Relaxed structures: LaLuAl2O6

Hydrostatic pressure was applied to LaLuAl2O6. The atoms and the lattice relaxed at each pressure.

LaLuAl2O6 (I-42m), at 1.5 GPa, relaxed in PBE:
{"group": "I-42m", "cell": {"a": 5.29, "c": 7.565}, "sites": [["Al", "4d", 0, 0.5, 0.25], ["La", "2b", 0, 0, 0.5], ["Lu", "2a", 0, 0, 0], ["O", "4c", 0, 0.5, 0], ["O", "8i", 0.1956, 0.1956, 0.7657]]}

LaLuAl2O6 (I-42m), at 3 GPa, relaxed in PBE:
{"group": "I-42m", "cell": {"a": 5.274, "c": 7.552}, "sites": [["Al", "4d", 0, 0.5, 0.25], ["La", "2b", 0, 0, 0.5], ["Lu", "2a", 0, 0, 0], ["O", "4c", 0, 0.5, 0], ["O", "8i", 0.1958, 0.1958, 0.7657]]}

LaLuAl2O6 (I-42m), at 6 GPa, relaxed in PBE:
{"group": "I-42m", "cell": {"a": 5.246, "c": 7.526}, "sites": [["Al", "4d", 0, 0.5, 0.25], ["La", "2b", 0, 0, 0.5], ["Lu", "2a", 0, 0, 0], ["O", "4c", 0, 0.5, 0], ["O", "8i", 0.1963, 0.1963, 0.7657]]}
